Crystal record: CsScMnF6 (Imma)

The starting structure is that of CsScCuF6 (Imma), with Cu replaced by Mn.

VASP relaxed the atoms and the lattice in PBE+U, with PBE PAW potentials (F, Sc_sv, Mn_pv, Cs_sv), a 520 eV cutoff, Gaussian smearing of 0.05 eV, U = 3.9 eV on Mn d and 4×4×4 k-points along the computed cell's own vectors. r2SCAN was run once at that geometry, with no U, from the same starting spins. The spins are collinear and spin–orbit coupling is left out, so no moment has an orbital part. An atom's moment is the part within a sphere round it, so the atoms' moments needn't add up to the cell's. In a test, such moments on V to Ni lay typically 0.2 to 0.4 μB from measured ordered moments. In a test, a search of spin orders like the one below ended with antiparallel spins for three in four known antiferromagnets, and with parallel ones for seven in eight ferromagnets.

Computing times, on virtual CPUs of a shared Intel Xeon server
Method | k-points | Work | Runs | Total CPU time
PBE+U (VASP) | 4×4×4 | 1 cell of 18 atoms, relaxed | 5 | 3.8 h
r2SCAN (VASP) | 4×4×4 | 1 cell of 18 atoms, fixed geometry | 1 | 2.4 h
A total includes any relaxation, mostly from another method's geometry, and further runs for band edges, spin states, other properties or references, whose cells and meshes can differ.

The PBE+U formation energy is against the pure elements, each relaxed by the same method but with no U on Mn. It includes the fitted corrections of Wang et al. (2021) that the Materials Project uses: −0.462 eV for each F and −1.668 eV for each Mn. In a test on known compounds, such values lay typically 0.05 eV per atom from measured enthalpies, and over 0.18 in one case of ten. It doesn't show whether the crystal is stable against other compounds.

The crystal is orthorhombic (Imma). Its 18-atom cell in fractional coordinates:
a, b, c = 7.79, 7.79, 7.79 Å; α, β, γ = 120.77°, 119.64°, 89.65°
F 0.8082 0.0582 0.75
F 0.4248 0.6748 0.75
F 0.8285 0.6892 0.7616
F 0.4276 0.0669 0.7384
F 0.8285 0.0669 0.1393
F 0.4276 0.6892 0.3607
F 0.1918 0.9418 0.25
F 0.5752 0.3252 0.25
F 0.1715 0.3108 0.2384
F 0.5724 0.9331 0.2616
F 0.1715 0.9331 0.8607
F 0.5724 0.3108 0.6393
Sc 0.5 0 0.5
Sc 0 0 0
Mn 0.5 0 0
Mn 0.5 0.5 0.5
Cs 0.8565 0.6065 0.25
Cs 0.1435 0.3935 0.75

Spin moments in μB, in the same order of atoms:
PBE+U: 0.00 0.00 −0.02 0.02 0.02 −0.02 0.00 0.00 −0.02 0.02 0.02 −0.02 0.00 0.00 4.67 −4.67 0.00 0.00
r2SCAN: 0.00 0.00 −0.02 0.02 0.02 −0.02 0.00 0.00 −0.02 0.02 0.02 −0.02 0.00 0.00 4.62 −4.62 0.00 0.00

Net spin moment of the 18-atom cell: PBE+U gives 0.00 μB, r2SCAN gives 0.00 μB
Formation energy: PBE+U gives −3.619 eV/atom
Volume: PBE+U gives 18.51 Å³ per atom

In PBE+U the state given has antiparallel spins that cancel, and a gap at the computed k-points. Its spins started with sizes of 5 μB on Mn. The crystal was first relaxed from a start with parallel spins, and one other pattern of signs was then tried at that geometry. That lay 6 meV per atom of Mn below the first state, so it was relaxed in its turn and is the one given. The first had parallel spins, with a net moment of 10.00 μB for this cell. So small a difference leaves the true order open. The relaxation kept the symmetry of the atoms and their starting spins. Any distortions of under 0.02 Å were then averaged out.